Relaxed structures: PbHfO3

In PbHfO3, every Hf atom was replaced by Ti or Zr. Each began in the structure of PbHfO3, and the atoms and the lattice relaxed within its symmetry.

PbHfO3 (Ima2), relaxed in HSE06:
{"group": "Ima2", "cell": {"a": 5.527, "b": 9.916, "c": 5.563}, "sites": [["Hf", "4b", 0.25, 0.1484, 0.4299], ["O", "4a", 0, 0, 0.3827], ["O", "8c", 0.0239, 0.2405, 0.6931], ["Pb", "4b", 0.25, 0.6256, 0.5009]]}

PbHfO3 (Ima2), relaxed in PBEsol:
{"group": "Ima2", "cell": {"a": 5.522, "b": 9.837, "c": 5.536}, "sites": [["Hf", "4b", 0.25, 0.1491, 0.4294], ["O", "4a", 0, 0, 0.3764], ["O", "8c", 0.0239, 0.2375, 0.6961], ["Pb", "4b", 0.25, 0.6235, 0.5017]]}

PbTiO3 (Imma), relaxed in HSE06:
{"group": "Imma", "cell": {"a": 5.292, "b": 5.308, "c": 9.306}, "sites": [["O", "4d", 0.25, 0.25, 0.75], ["O", "8f", 0.2216, 0, 0.5], ["Pb", "4e", 0, 0.25, 0.1319], ["Ti", "4e", 0, 0.25, 0.6044]]}

PbTiO3 (Imma), relaxed in r2SCAN:
{"group": "Imma", "cell": {"a": 5.313, "b": 5.318, "c": 9.329}, "sites": [["O", "4d", 0.25, 0.25, 0.75], ["O", "8f", 0.2222, 0, 0.5], ["Pb", "4e", 0, 0.25, 0.1326], ["Ti", "4e", 0, 0.25, 0.6042]]}

PbZrO3 (Ima2), relaxed in HSE06:
{"group": "Ima2", "cell": {"a": 5.526, "b": 9.986, "c": 5.568}, "sites": [["O", "4a", 0, 0, 0.8919], ["O", "8c", 0.0215, 0.7419, 0.6939], ["Pb", "4b", 0.25, 0.1284, 0.4882], ["Zr", "4b", 0.25, 0.6468, 0.4319]]}

PbZrO3 (Ima2), relaxed in PBEsol:
{"group": "Ima2", "cell": {"a": 5.541, "b": 9.893, "c": 5.56}, "sites": [["O", "4a", 0, 0, 0.3739], ["O", "8c", 0.0225, 0.2371, 0.697], ["Pb", "4b", 0.25, 0.6249, 0.5024], ["Zr", "4b", 0.25, 0.1488, 0.4294]]}

PbZrO3 (Ima2), relaxed in r2SCAN:
{"group": "Ima2", "cell": {"a": 5.535, "b": 10.011, "c": 5.568}, "sites": [["O", "4a", 0, 0, 0.3956], ["O", "8c", 0.0201, 0.2421, 0.6947], ["Pb", "4b", 0.25, 0.6281, 0.4816], ["Zr", "4b", 0.25, 0.1465, 0.4332]]}

PbTiO3 (Imma), held on the lattice of PbHfO3, relaxed in HSE06:
{"group": "Imma", "cell": {"a": 5.528, "b": 5.564, "c": 9.914}, "sites": [["O", "4d", 0.25, 0.25, 0.75], ["O", "8f", 0.213, 0, 0.5], ["Pb", "4e", 0, 0.25, 0.116], ["Ti", "4e", 0, 0.25, 0.6071]]}

PbTiO3 (Imma), held on the lattice of PbHfO3, relaxed in PBEsol:
{"group": "Imma", "cell": {"a": 5.522, "b": 5.536, "c": 9.837}, "sites": [["O", "4d", 0.25, 0.25, 0.75], ["O", "8f", 0.2133, 0, 0.5], ["Pb", "4e", 0, 0.25, 0.118], ["Ti", "4e", 0, 0.25, 0.607]]}

PbTiO3 (Imma), held on the lattice of PbHfO3, relaxed in r2SCAN:
{"group": "Imma", "cell": {"a": 5.518, "b": 5.543, "c": 9.919}, "sites": [["O", "4d", 0.25, 0.25, 0.75], ["O", "8f", 0.2147, 0, 0.5], ["Pb", "4e", 0, 0.25, 0.1181], ["Ti", "4e", 0, 0.25, 0.6068]]}
